Relaxed structures: Ta3V2N5

In Ta3V2N5, one N atom in 20 (site 1 of 3) was replaced by C or O. All runs used one cell of 40 atoms, in which the atoms and the lattice relaxed.

Ta3V2N5 (P-6m2), relaxed in r2SCAN:
{"group": "P-6m2", "cell": {"a": 2.873, "c": 13.914}, "sites": [["N", "1f", "2/3", "1/3", 0.5], ["N", "2i", "2/3", "1/3", 0.1041], ["N", "2i", "2/3", "1/3", 0.2916], ["Ta", "1a", 0, 0, 0], ["Ta", "2g", 0, 0, 0.3953], ["V", "2g", 0, 0, 0.1978]]}

Ta3V2N5 (P-6m2), relaxed in PBEsol:
{"group": "P-6m2", "cell": {"a": 2.858, "c": 13.85}, "sites": [["N", "1f", "2/3", "1/3", 0.5], ["N", "2i", "2/3", "1/3", 0.1044], ["N", "2i", "2/3", "1/3", 0.2912], ["Ta", "1a", 0, 0, 0], ["Ta", "2g", 0, 0, 0.3953], ["V", "2g", 0, 0, 0.1977]]}

Ta3V2N5 (P-6m2), relaxed in HSE06:
{"group": "P-6m2", "cell": {"a": 2.859, "c": 13.847}, "sites": [["N", "1f", "2/3", "1/3", 0.5], ["N", "2i", "2/3", "1/3", 0.1047], ["N", "2i", "2/3", "1/3", 0.2908], ["Ta", "1a", 0, 0, 0], ["Ta", "2g", 0, 0, 0.3952], ["V", "2g", 0, 0, 0.1977]]}

C substituting for N (site 1 of 3) in Ta3V2N5 (P-6m2), 1 in 20, relaxed in r2SCAN:
{"group": "P3m1", "cell": {"a": 5.755, "c": 13.907}, "sites": [["C", "1a", 0, 0, 0.71], ["N", "1a", 0, 0, 0.1042], ["N", "1a", 0, 0, 0.2915], ["N", "1a", 0, 0, 0.4994], ["N", "1a", 0, 0, 0.8969], ["N", "3d", 0.0009, 0.5005, 0.7084], ["N", "3d", 0.5, 0, 0.1042], ["N", "3d", 0.5, 0, 0.2915], ["N", "3d", 0.5007, 0.0013, 0.4992], ["N", "3d", 0.5007, 0.0014, 0.8967], ["Ta", "1c", "2/3", "1/3", 0.3952], ["Ta", "1c", "2/3", "1/3", 0.6047], ["Ta", "1c", "2/3", "1/3", 0.9998], ["Ta", "3d", 0.1665, 0.3329, 0.6049], ["Ta", "3d", 0.1666, 0.3333, 0.9999], ["Ta", "3d", 0.1667, 0.3333, 0.3953], ["V", "1c", "2/3", "1/3", 0.1977], ["V", "1c", "2/3", "1/3", 0.8022], ["V", "3d", 0.1664, 0.3328, 0.8018], ["V", "3d", 0.1667, 0.3333, 0.1977]]}

C substituting for N (site 1 of 3) in Ta3V2N5 (P-6m2), 1 in 20, relaxed in PBEsol:
{"group": "P3m1", "cell": {"a": 5.725, "c": 13.842}, "sites": [["C", "1a", 0, 0, 0.71], ["N", "1a", 0, 0, 0.1044], ["N", "1a", 0, 0, 0.2912], ["N", "1a", 0, 0, 0.4995], ["N", "1a", 0, 0, 0.8964], ["N", "3d", 0, 0.5, 0.1044], ["N", "3d", 0.0005, 0.5003, 0.7088], ["N", "3d", 0.5, 0, 0.2911], ["N", "3d", 0.5007, 0.0014, 0.8963], ["N", "3d", 0.5007, 0.0014, 0.4993], ["Ta", "1c", "2/3", "1/3", 0.3952], ["Ta", "1c", "2/3", "1/3", 0.6048], ["Ta", "1c", "2/3", "1/3", 0.9999], ["Ta", "3d", 0.1665, 0.3331, 0.6049], ["Ta", "3d", 0.1666, 0.3333, 0.9999], ["Ta", "3d", 0.1667, 0.3333, 0.3952], ["V", "1c", "2/3", "1/3", 0.1977], ["V", "1c", "2/3", "1/3", 0.8022], ["V", "3d", 0.1666, 0.3333, 0.802], ["V", "3d", 0.1667, 0.3334, 0.1977]]}

C substituting for N (site 1 of 3) in Ta3V2N5 (P-6m2), 1 in 20, relaxed in HSE06:
{"group": "P3m1", "cell": {"a": 5.728, "c": 13.846}, "sites": [["C", "1a", 0, 0, 0.7111], ["N", "1a", 0, 0, 0.1048], ["N", "1a", 0, 0, 0.2906], ["N", "1a", 0, 0, 0.4992], ["N", "1a", 0, 0, 0.8966], ["N", "3d", 0.0016, 0.5008, 0.7092], ["N", "3d", 0.5, 0, 0.1048], ["N", "3d", 0.5, 0, 0.2906], ["N", "3d", 0.5005, 0.0011, 0.4991], ["N", "3d", 0.5006, 0.0013, 0.8964], ["Ta", "1c", "2/3", "1/3", 0.3951], ["Ta", "1c", "2/3", "1/3", 0.6049], ["Ta", "1c", "2/3", "1/3", 0.9998], ["Ta", "3d", 0.1665, 0.333, 0.6049], ["Ta", "3d", 0.1666, 0.3333, 0.9998], ["Ta", "3d", 0.1666, 0.3333, 0.3951], ["V", "1c", "2/3", "1/3", 0.1976], ["V", "1c", "2/3", "1/3", 0.8024], ["V", "3d", 0.1666, 0.3331, 0.8019], ["V", "3d", 0.1667, 0.3334, 0.1976]]}

O substituting for N (site 1 of 3) in Ta3V2N5 (P-6m2), 1 in 20, relaxed in r2SCAN:
{"group": "P3m1", "cell": {"a": 5.747, "c": 13.93}, "sites": [["N", "1a", 0, 0, 0.104], ["N", "1a", 0, 0, 0.2918], ["N", "1a", 0, 0, 0.5003], ["N", "1a", 0, 0, 0.895], ["N", "3d", 0.0007, 0.5003, 0.7078], ["N", "3d", 0.0008, 0.5004, 0.5002], ["N", "3d", 0.001, 0.5005, 0.8963], ["N", "3d", 0.5, 0, 0.104], ["N", "3d", 0.5, 0.0001, 0.2919], ["O", "1a", 0, 0, 0.7066], ["Ta", "1c", "2/3", "1/3", 0.0005], ["Ta", "1c", "2/3", "1/3", 0.395], ["Ta", "1c", "2/3", "1/3", 0.6047], ["Ta", "3d", 0.1666, 0.3331, 0.0004], ["Ta", "3d", 0.1666, 0.3332, 0.395], ["Ta", "3d", 0.1679, 0.3358, 0.6034], ["V", "1c", "2/3", "1/3", 0.1978], ["V", "1c", "2/3", "1/3", 0.8025], ["V", "3d", 0.1667, 0.3333, 0.1978], ["V", "3d", 0.1695, 0.3391, 0.8037]]}

O substituting for N (site 1 of 3) in Ta3V2N5 (P-6m2), 1 in 20, relaxed in PBEsol:
{"group": "P3m1", "cell": {"a": 5.718, "c": 13.86}, "sites": [["N", "1a", 0, 0, 0.1043], ["N", "1a", 0, 0, 0.2914], ["N", "1a", 0, 0, 0.5002], ["N", "1a", 0, 0, 0.8948], ["N", "3d", 0.0007, 0.5003, 0.7083], ["N", "3d", 0.0008, 0.5004, 0.5002], ["N", "3d", 0.001, 0.5005, 0.8959], ["N", "3d", 0.5, 0, 0.1044], ["N", "3d", 0.5, 0.0001, 0.2915], ["O", "1a", 0, 0, 0.7072], ["Ta", "1c", "2/3", "1/3", 0.0005], ["Ta", "1c", "2/3", "1/3", 0.395], ["Ta", "1c", "2/3", "1/3", 0.6048], ["Ta", "3d", 0.1666, 0.3331, 0.0004], ["Ta", "3d", 0.1666, 0.3332, 0.3949], ["Ta", "3d", 0.1678, 0.3357, 0.6036], ["V", "1c", "2/3", "1/3", 0.1978], ["V", "1c", "2/3", "1/3", 0.8025], ["V", "3d", 0.1667, 0.3333, 0.1978], ["V", "3d", 0.1692, 0.3385, 0.8036]]}

O substituting for N (site 1 of 3) in Ta3V2N5 (P-6m2), 1 in 20, relaxed in HSE06:
{"group": "P3m1", "cell": {"a": 5.719, "c": 13.863}, "sites": [["N", "1a", 0, 0, 0.1045], ["N", "1a", 0, 0, 0.2911], ["N", "1a", 0, 0, 0.5003], ["N", "1a", 0, 0, 0.8948], ["N", "3d", 0.0006, 0.5003, 0.7085], ["N", "3d", 0.0008, 0.5004, 0.5002], ["N", "3d", 0.001, 0.5005, 0.8959], ["N", "3d", 0.5, 0, 0.1046], ["N", "3d", 0.5, 0.0001, 0.2912], ["O", "1a", 0, 0, 0.7069], ["Ta", "1c", "2/3", "1/3", 0.0005], ["Ta", "1c", "2/3", "1/3", 0.3949], ["Ta", "1c", "2/3", "1/3", 0.6048], ["Ta", "3d", 0.1666, 0.3331, 0.0005], ["Ta", "3d", 0.1666, 0.3332, 0.3948], ["Ta", "3d", 0.1678, 0.3357, 0.6036], ["V", "1c", "2/3", "1/3", 0.1977], ["V", "1c", "2/3", "1/3", 0.8025], ["V", "3d", 0.1667, 0.3333, 0.1977], ["V", "3d", 0.1697, 0.3393, 0.8038]]}
